Relaxed structures: Ca2GaAl

In Ca2GaAl, one Al atom in 8 was replaced by Si, Zn or In. All runs used one cell of 32 atoms, in which the atoms and the lattice relaxed.

Ca2GaAl (Cmcm), relaxed in PBEsol:
{"group": "Cmcm", "cell": {"a": 9.177, "b": 7.573, "c": 5.525}, "sites": [["Al", "4a", 0, 0, 0], ["Ca", "8g", 0.1805, 0.3494, 0.75], ["Ga", "4c", 0, 0.3044, 0.25]]}

Si substituting for Al in Ca2GaAl (Cmcm), 1 in 8, relaxed in r2SCAN:
{"group": "C2/m", "cell": {"a": 11.092, "b": 18.468, "c": 9.42, "beta": 126.04}, "sites": [["Al", "2b", 0, 0.5, 0], ["Al", "4f", 0.25, 0.25, 0.5], ["Al", "4h", 0, 0.2507, 0.5], ["Al", "4i", 0.2478, 0, 0.9978], ["Ca", "8j", 0.0497, 0.339, 0.8495], ["Ca", "8j", 0.0509, 0.1572, 0.8535], ["Ca", "8j", 0.2009, 0.091, 0.6503], ["Ca", "8j", 0.2029, 0.4106, 0.6538], ["Ga", "4i", 0.0242, 0.5, 0.3013], ["Ga", "4i", 0.0246, 0, 0.3056], ["Ga", "8j", 0.2244, 0.2493, 0.1991], ["Si", "2a", 0, 0, 0]]}

Si substituting for Al in Ca2GaAl (Cmcm), 1 in 8, relaxed in PBEsol:
{"group": "C2/m", "cell": {"a": 11.036, "b": 18.299, "c": 9.337, "beta": 126.16}, "sites": [["Al", "2b", 0, 0.5, 0], ["Al", "4f", 0.25, 0.25, 0.5], ["Al", "4h", 0, 0.2505, 0.5], ["Al", "4i", 0.248, 0, 0.9986], ["Ca", "8j", 0.0493, 0.3392, 0.8487], ["Ca", "8j", 0.0504, 0.1572, 0.8529], ["Ca", "8j", 0.2012, 0.091, 0.6512], ["Ca", "8j", 0.2035, 0.4105, 0.6549], ["Ga", "4i", 0.0263, 0.5, 0.3053], ["Ga", "4i", 0.0266, 0, 0.308], ["Ga", "8j", 0.2227, 0.2495, 0.1958], ["Si", "2a", 0, 0, 0]]}

Zn substituting for Al in Ca2GaAl (Cmcm), 1 in 8, relaxed in r2SCAN:
{"group": "C2/m", "cell": {"a": 11.061, "b": 18.516, "c": 9.442, "beta": 125.81}, "sites": [["Al", "2b", 0, 0.5, 0], ["Al", "4f", 0.25, 0.25, 0.5], ["Al", "4h", 0, 0.2486, 0.5], ["Al", "4i", 0.2497, 0, 0], ["Ca", "8j", 0.0502, 0.1607, 0.8494], ["Ca", "8j", 0.0507, 0.3409, 0.8511], ["Ca", "8j", 0.1988, 0.4099, 0.6482], ["Ca", "8j", 0.1994, 0.0897, 0.649], ["Ga", "4i", 0.0241, 0.5, 0.3016], ["Ga", "4i", 0.0245, 0, 0.2923], ["Ga", "8j", 0.2239, 0.2495, 0.1987], ["Zn", "2a", 0, 0, 0]]}

Zn substituting for Al in Ca2GaAl (Cmcm), 1 in 8, relaxed in PBEsol:
{"group": "C2/m", "cell": {"a": 11.007, "b": 18.339, "c": 9.36, "beta": 125.94}, "sites": [["Al", "2b", 0, 0.5, 0], ["Al", "4f", 0.25, 0.25, 0.5], ["Al", "4h", 0, 0.2492, 0.5], ["Al", "4i", 0.2489, 0, 0.0003], ["Ca", "8j", 0.0498, 0.1604, 0.8489], ["Ca", "8j", 0.0503, 0.3408, 0.8503], ["Ca", "8j", 0.1993, 0.4097, 0.6492], ["Ca", "8j", 0.1997, 0.0898, 0.6496], ["Ga", "4i", 0.0258, 0.5, 0.3046], ["Ga", "4i", 0.0267, 0, 0.2966], ["Ga", "8j", 0.2222, 0.2498, 0.1951], ["Zn", "2a", 0, 0, 0]]}

In substituting for Al in Ca2GaAl (Cmcm), 1 in 8, relaxed in r2SCAN:
{"group": "C2/m", "cell": {"a": 11.169, "b": 18.552, "c": 9.466, "beta": 125.89}, "sites": [["Al", "2b", 0, 0.5, 0], ["Al", "4f", 0.25, 0.25, 0.5], ["Al", "4h", 0, 0.249, 0.5], ["Al", "4i", 0.2409, 0.5, 0.9951], ["Ca", "8j", 0.0504, 0.0903, 0.3516], ["Ca", "8j", 0.0509, 0.4094, 0.3498], ["Ca", "8j", 0.2001, 0.3402, 0.1496], ["Ca", "8j", 0.2014, 0.16, 0.1514], ["Ga", "4i", 0.2127, 0.5, 0.69], ["Ga", "4i", 0.2235, 0, 0.6989], ["Ga", "8j", 0.0252, 0.2496, 0.8006], ["In", "2a", 0, 0, 0]]}

In substituting for Al in Ca2GaAl (Cmcm), 1 in 8, relaxed in PBEsol:
{"group": "C2/m", "cell": {"a": 11.119, "b": 18.372, "c": 9.391, "beta": 126.08}, "sites": [["Al", "2b", 0, 0.5, 0], ["Al", "4f", 0.25, 0.25, 0.5], ["Al", "4h", 0, 0.2493, 0.5], ["Al", "4i", 0.2418, 0.5, 0.9955], ["Ca", "8j", 0.0501, 0.0905, 0.3508], ["Ca", "8j", 0.0504, 0.4092, 0.3487], ["Ca", "8j", 0.2005, 0.3403, 0.1502], ["Ca", "8j", 0.2018, 0.16, 0.1523], ["Ga", "4i", 0.2112, 0.5, 0.6869], ["Ga", "4i", 0.2219, 0, 0.6957], ["Ga", "8j", 0.0267, 0.2496, 0.8042], ["In", "2a", 0, 0, 0]]}
